Relaxed structures: Co

A uniaxial stress strained pure Co along [111]. Positive strain is tensile. The atoms and the rest of the lattice relaxed, so that the only stress is the imposed one.

Co (Fm-3m), +0.5% uniaxial strain along [111], spin-polarized, relaxed in PBE:
{"group": "R-3m", "cell": {"a": 2.488, "c": 6.132}, "sites": [["Co", "3a", 0, 0, 0]]}

Co (Fm-3m), +1% uniaxial strain along [111], spin-polarized, relaxed in PBE:
{"group": "R-3m", "cell": {"a": 2.486, "c": 6.163}, "sites": [["Co", "3a", 0, 0, 0]]}

Co (Fm-3m), +1.5% uniaxial strain along [111], spin-polarized, relaxed in PBE:
{"group": "R-3m", "cell": {"a": 2.483, "c": 6.193}, "sites": [["Co", "3a", 0, 0, 0]]}

Co (Fm-3m), +1.5% uniaxial strain along [111], other dimensions held, spin-polarized, relaxed in PBE:
{"group": "R-3m", "cell": {"a": 2.491, "c": 6.193}, "sites": [["Co", "3a", 0, 0, 0]]}
